Orthorhombic Ti2Mo5 from first principles

The starting structure is that of Mo (Im-3m), with 2/7 of the Mo replaced by Ti in one ordered arrangement.

How was it computed?
Structure relaxed by PBEsol in the program VASP. Relaxed separately: the machine-learned potential MACE-MPA-0.

Computing times, on virtual CPUs of a shared server
Method | k-points | One run
PBEsol (VASP) | 13×13×13 | not given
r2SCAN (Quantum ESPRESSO) | 13×13×13 | 17 min on 16 CPUs
MACE-MPA-0 | n/a | under 1 s on 1 CPU
One run is the wall time to compute the 7-atom cell from scratch, at fixed geometry with those k-points, plus any analysis of its bands, orbitals and charges, which differs between methods.

The density of states is a broadened average over interpolated bands, and can be 20% or more from the value at the Fermi level itself.

What does the calculation predict?
Formation energy (eV/atom): PBEsol gives −0.067, MACE-MPA-0 gives −0.067
Bulk modulus (GPa): MACE-MPA-0 gives 225
Density of states within 0.4 eV of E_F (states/eV per atom): PBEsol gives 0.89

What is known of its stability?
At 0 K, MACE-MPA-0 finds no imaginary vibration in a supercell of 28 atoms.

Where are the atoms?
The crystal is orthorhombic (Fmmm). Its primitive cell in POSCAR format:
Ti2Mo5
1.0
1.562 2.2535 0
-1.562 2.2535 0
1.562 0 15.2754
Ti Mo
2 5
Direct
0.9293 0.0707 0.1414
0.0707 0.9293 0.8586
0.357 0.643 0.2859
0.7859 0.2141 0.4281
0.2141 0.7859 0.5719
0.643 0.357 0.7141
0.5 0.5 0